Relaxed structures: Cu2ZnHfSe4

In Cu2ZnHfSe4, one Zn atom in 4 was replaced by Al, Ga or In. All runs used one cell of 32 atoms, in which the atoms and the lattice relaxed.

Al substituting for Zn in Cu2ZnHfSe4 (I-4), 1 in 4, relaxed in PBEsol (VASP):
{"group": "I-4", "cell": {"a": 7.914, "c": 22.93}, "sites": [["Al", "2c", 0, 0.5, 0.25], ["Cu", "4e", 0, 0, 0.2533], ["Cu", "4f", 0, 0.5, 0.5033], ["Cu", "8g", 0.2431, 0.7482, 0.3754], ["Hf", "8g", 0.2489, 0.2498, 0.3754], ["Se", "8g", 0.0073, 0.7434, 0.4405], ["Se", "8g", 0.01, 0.2463, 0.1907], ["Se", "8g", 0.0103, 0.2483, 0.688], ["Se", "8g", 0.0117, 0.7493, 0.9375], ["Zn", "2a", 0, 0, 0], ["Zn", "2b", 0, 0, 0.5], ["Zn", "2d", 0, 0.5, 0.75]]}

Ga substituting for Zn in Cu2ZnHfSe4 (I-4), 1 in 4, relaxed in PBEsol (VASP):
{"group": "I-4", "cell": {"a": 7.941, "c": 22.889}, "sites": [["Cu", "4e", 0, 0, 0.2515], ["Cu", "4f", 0, 0.5, 0.0032], ["Cu", "8g", 0.2462, 0.253, 0.6244], ["Ga", "2c", 0, 0.5, 0.25], ["Hf", "8g", 0.245, 0.2512, 0.8761], ["Se", "8g", 0.008, 0.2477, 0.689], ["Se", "8g", 0.0085, 0.7487, 0.4377], ["Se", "8g", 0.0099, 0.2394, 0.1872], ["Se", "8g", 0.0118, 0.7434, 0.9411], ["Zn", "2a", 0, 0, 0], ["Zn", "2b", 0, 0, 0.5], ["Zn", "2d", 0, 0.5, 0.75]]}

In substituting for Zn in Cu2ZnHfSe4 (I-4), 1 in 4, relaxed in PBEsol (VASP):
{"group": "I-4", "cell": {"a": 7.954, "c": 23.068}, "sites": [["Cu", "4e", 0, 0, 0.2491], ["Cu", "4f", 0, 0.5, 0.0106], ["Cu", "8g", 0.2295, 0.2646, 0.6228], ["Hf", "8g", 0.2412, 0.2552, 0.8776], ["In", "2c", 0, 0.5, 0.25], ["Se", "8g", 0.0038, 0.2459, 0.6909], ["Se", "8g", 0.009, 0.7362, 0.9452], ["Se", "8g", 0.0112, 0.7546, 0.4353], ["Se", "8g", 0.0136, 0.2263, 0.1799], ["Zn", "2a", 0, 0, 0], ["Zn", "2b", 0, 0, 0.5], ["Zn", "2d", 0, 0.5, 0.75]]}
